Ti6CoAu (I4/mmm)

Ti6CoAu was modelled from Ti6CoCu (I4/mmm) by replacing Cu by Au.

We optimised the atoms and lattice with plane-wave r2SCAN in our DFT code, keeping the symmetry. For comparison we relaxed it with PBEsol (our DFT code) and the machine-learned potential SevenNet-l3i5.

Computing times, on virtual CPUs of a shared AMD EPYC server
Method | k-points | One run
r2SCAN (our DFT code) | 10×10×10 | 88 s on 1 CPU
PBEsol (our DFT code) | 10×10×10 | 46 s on 1 CPU
r2SCAN-L (VASP) | 10×10×10 | not given
r2SCAN+rVV10 (our DFT code) | 10×10×10 | 56 s on 1 CPU
SevenNet-l3i5 | n/a | under 1 s on 1 CPU
One run is the wall time to compute the 8-atom cell from scratch, at fixed geometry with those k-points, plus any analysis of its bands, orbitals and charges, which differs between methods.

The properties listed below are for a state with no moment on Co. The density of states is a broadened average over interpolated bands, and can be 20% or more from the value at the Fermi level itself.

data_Ti6CoAu
_symmetry_space_group_name_H-M 'I4/mmm'
_symmetry_Int_Tables_number 139
_cell_length_a 4.349
_cell_length_b 4.349
_cell_length_c 13.47
_cell_angle_alpha 90
_cell_angle_beta 90
_cell_angle_gamma 90
loop_
_atom_site_label
_atom_site_fract_x
_atom_site_fract_y
_atom_site_fract_z
Ti1 0 0 0.2482
Ti2 0 0.5 0.1186
Co1 0 0 0
Au1 0 0 0.5

Formation energy (eV/atom): r2SCAN gives −0.139, PBEsol gives −0.187, SevenNet-l3i5 gives −0.231
Volume per atom (Å³): r2SCAN gives 15.93, PBEsol gives 15.48, SevenNet-l3i5 gives 16.13
Bulk modulus (GPa): r2SCAN gives 138, PBEsol gives 142, SevenNet-l3i5 gives 124
Density of states at E_F (states/eV per atom): r2SCAN gives 1.11, PBEsol gives 1.13
Shear modulus (GPa): r2SCAN gives 56, PBEsol gives 56, SevenNet-l3i5 gives 24
Debye temperature from elasticity (K): r2SCAN gives 371, PBEsol gives 370, SevenNet-l3i5 gives 247
Highest phonon at Γ (cm⁻¹): PBEsol gives 291, SevenNet-l3i5 gives 222

It has no band gap in r2SCAN, and the states at the Fermi level are mainly Ti d. The hybrid HSE06 in our DFT code has no result, as it relaxes the crystal to another structure. The force field EAM has no result, as it relaxes the crystal to another structure.

At 0 K, PBEsol finds no imaginary vibration at the zone centre.